TaNbCTe2 (C2/m)

This crystal was derived from Nb2CSe2 (C2/m) by replacing 50% of the Nb by Ta in an ordered pattern, then replacing Se by Te.

How was it computed?
Structure relaxed by r2SCAN+D3(BJ) in a DFT program. Relaxed separately: the hybrid HSE06+D3(BJ) and rVV10.

Computing times, on virtual CPUs of a shared AMD EPYC server
Method | k-points | One run
r2SCAN+D3(BJ) | 10×6×10 | 1.7 min on 2 CPUs
rVV10 | 10×6×10 | 86 s on 2 CPUs
r2SCAN | 10×6×10 | 2 min on 4 CPUs
HISS | 10×6×10 | 82 s on 16 CPUs
HSE06+D3(BJ) | 10×6×10 | 64 s on 16 CPUs
One run is the wall time to compute the 10-atom cell from scratch, at fixed geometry with those k-points, plus any analysis of its bands, orbitals and charges, which differs between methods.

The formation energy's elemental references include diamond-cubic C. HSE06+D3(BJ): In tests on layered crystals, this functional made a layer's own lattice about 1% too small, and put the layers about 3% too close. HSE06+D3(BJ) tends to make a metal's bands too wide and its moments too large, so a GGA is often nearer to measurement. The density of states is a broadened average over interpolated bands, and can be 20% or more from the value at the Fermi level itself.

What does the calculation predict?
Formation energy (eV/atom): r2SCAN+D3(BJ) gives −0.590, HSE06+D3(BJ) gives −0.639, rVV10 gives −0.435
Volume per atom (Å³): r2SCAN+D3(BJ) gives 19.96, HSE06+D3(BJ) gives 18.52, rVV10 gives 20.75
Bulk modulus (GPa): rVV10 gives 59
Density of states at E_F (states/eV per atom): r2SCAN+D3(BJ) gives 0.22, HSE06+D3(BJ) gives 0.15, rVV10 gives 0.27
Shear modulus (GPa): rVV10 gives 26

It has no band gap in r2SCAN+D3(BJ), and the states at the Fermi level are mainly Nb d, Ta d and Te p. It has none in HISS or HSE06+D3(BJ) either.

What is known of its stability?
At 0 K, r2SCAN+D3(BJ) finds no imaginary vibration at the zone centre.

Where are the atoms?
The crystal is monoclinic (C2/m). Its primitive cell in POSCAR format:
TaNbCTe2
1.0
-2.9425 1.7049 0.2493
2.945 5.1194 -0.2509
0.1451 -1.7043 -9.9518
C Te Ta Nb
2 4 2 2
Direct
0 0 0
0.5 0.5 0
0.3426 0.1156 0.6853
0.8424 0.6125 0.6847
0.6574 0.8844 0.3147
0.1576 0.3875 0.3153
0.0552 0.6868 0.1103
0.9448 0.3132 0.8897
0.5565 0.1836 0.1131
0.4435 0.8164 0.8869